Computed properties of NiRhCo8 (P4/m)

NiRhCo8 was derived from RhPt4 (I4/m) by replacing Pt by Co, then replacing 50% of the Rh by Ni in an ordered pattern.

Method
r2SCAN: meta-GGA DFT, gave the structure
HSE06: hybrid DFT, relaxed for itself
PBEsol: plane-wave DFT, relaxed for itself

Computing times, on virtual CPUs of a shared AMD EPYC server
Method | k-points | One run
r2SCAN | 8×5×5 | 82 s on 1 CPU
PBEsol | 8×5×5 | 83 s on 1 CPU
r2SCAN+rVV10 | 8×5×5 | 78 s on 1 CPU
HSE03 | 8×5×5 | 93 s on 12 CPUs
HSE06 | 8×5×5 | 2.2 min on 12 CPUs
PBEsol+DMFT (w2dynamics) | 10×6×6 | not given
One run is the wall time to compute the 10-atom cell from scratch, at fixed geometry with those k-points, plus any analysis of its bands, orbitals and charges, which differs between methods. DMFT's k-points and times are for primitive cells, which can have fewer atoms, and one run covers its bands and all the iterations of its loop.

r2SCAN tends to overstate a metal's moments. HSE06 tends to make a metal's bands too wide and its moments too large, so a GGA is often nearer to measurement. Bulk NiRhCo8 was computed with parallel spins. At its relaxed geometry under PBEsol, one antiparallel start ends about 130 meV per magnetic atom higher, and no other order was tried.

Properties
Property | Method and value
Formation energy (eV/atom) | r2SCAN gives −0.008, HSE06 gives −0.212, PBEsol gives 0.038
Spin moment per atom (μB) | r2SCAN gives 1.67, HSE06 gives 1.79, PBEsol gives 1.47
Volume per atom (Å³) | r2SCAN gives 11.18, HSE06 gives 12.10, PBEsol gives 10.82
Bulk modulus (GPa) | PBEsol gives 234

It has no band gap in r2SCAN, and the states at the Fermi level are mainly Co d. It has none in HSE03 or HSE06 either. Dynamical mean-field theory (PBEsol+DMFT in w2dynamics; U = 7.3 eV and J = 0.88 eV on Co d; U = 8.5 eV and J = 0.93 eV on Ni d; U = 4.5 eV and J = 0.67 eV on Rh d) describes the paramagnet at 600 K. Such results depend on U and J. The paramagnet is a Fermi liquid. It has a mass enhancement of 2.4 and unscreened d moments of up to 0.9 μB.

Stability
At 0 K, r2SCAN finds no imaginary vibration at the zone centre, though HSE06 finds it unstable, with imaginary vibration at the zone centre (down to 252i cm⁻¹). Its r2SCAN energy of mixing from RhCo4 and NiCo4 in the I4/m structure is +5 meV/atom.

Structure
The crystal is tetragonal (P4/m). Its primitive cell in extended XYZ format, in Å:
10
Lattice="0 0 -3.5401 0 5.6203 0 5.6203 0 0" pbc="T T T"
Ni 0 0 0
Rh 2.81 2.81 -1.77
Co 2.22 1.081 0
Co 5.09 3.953 -1.77
Co 0.53 1.667 -1.77
Co 3.4 4.539 0
Co 1.081 3.4 0
Co 3.953 0.53 -1.77
Co 1.667 5.09 -1.77
Co 4.539 2.22 0